Relaxed structures: SrGaSiH

In SrGaSiH, every Sr atom was replaced by Ca or Pb. Each began in the structure of SrGaSiH, and the atoms and the lattice relaxed within its symmetry.

CaGaSiH (P3m1), relaxed in r2SCAN (GPAW):
{"group": "P3m1", "cell": {"a": 4.083, "c": 4.775}, "sites": [["Ca", "1b", "1/3", "2/3", 0.9943], ["Ga", "1a", 0, 0, 0.551], ["H", "1a", 0, 0, 0.9208], ["Si", "1c", "2/3", "1/3", 0.4308]]}

PbGaSiH (P3m1), relaxed in PBE (VASP):
{"group": "P3m1", "cell": {"a": 4.155, "c": 5.091}, "sites": [["Ga", "1a", 0, 0, 0.5532], ["H", "1a", 0, 0, 0.8915], ["Pb", "1b", "1/3", "2/3", 0.0365], ["Si", "1c", "2/3", "1/3", 0.4156]]}

PbGaSiH (P3m1), relaxed in r2SCAN (GPAW) (doubtful: it relaxed to a cell whose proportions differ from the given one's by over 8%):
{"group": "P3m1", "cell": {"a": 4.1, "c": 5.239}, "sites": [["Ga", "1a", 0, 0, 0.5538], ["H", "1a", 0, 0, 0.8816], ["Pb", "1b", "1/3", "2/3", 0.051], ["Si", "1c", "2/3", "1/3", 0.4104]]}

CaGaSiH (P3m1), held on the lattice of SrGaSiH, relaxed in PBEsol (Quantum ESPRESSO):
{"group": "P3m1", "cell": {"a": 4.148, "c": 4.834}, "sites": [["Ca", "1b", "1/3", "2/3", 0.9954], ["Ga", "1a", 0, 0, 0.552], ["H", "1a", 0, 0, 0.9176], ["Si", "1c", "2/3", "1/3", 0.432]]}

CaGaSiH (P3m1), held on the lattice of SrGaSiH, relaxed in PBE (VASP):
{"group": "P3m1", "cell": {"a": 4.194, "c": 4.995}, "sites": [["Ca", "1b", "1/3", "2/3", 0.9998], ["Ga", "1a", 0, 0, 0.5531], ["H", "1a", 0, 0, 0.9107], ["Si", "1c", "2/3", "1/3", 0.4333]]}

CaGaSiH (P3m1), held on the lattice of SrGaSiH, relaxed in r2SCAN (GPAW):
{"group": "P3m1", "cell": {"a": 4.179, "c": 4.998}, "sites": [["Ca", "1b", "1/3", "2/3", 0.9992], ["Ga", "1a", 0, 0, 0.5524], ["H", "1a", 0, 0, 0.9105], ["Si", "1c", "2/3", "1/3", 0.4348]]}
